Relaxed structures: In2GaAlSb4

In In2GaAlSb4, a fraction x of the Sb atoms was replaced by As. Every composition used one cell of 16 atoms with 8 of these sites, and the atoms and the lattice relaxed.

In2GaAlSb3As (Amm2), relaxed in PBEsol (VASP):
{"group": "Amm2", "cell": {"a": 8.814, "b": 8.765, "c": 12.429}, "sites": [["Al", "4e", 0.5, 0.2364, 0.7551], ["As", "2a", 0, 0, 0.3653], ["As", "2b", 0.5, 0, 0.867], ["Ga", "4d", 0, 0.2377, 0.2533], ["In", "4c", 0.2373, 0, 0.4951], ["In", "4c", 0.2605, 0, 0.9956], ["Sb", "2a", 0, 0, 0.866], ["Sb", "2b", 0.5, 0, 0.3672], ["Sb", "8f", 0.2494, 0.2497, 0.634]]}
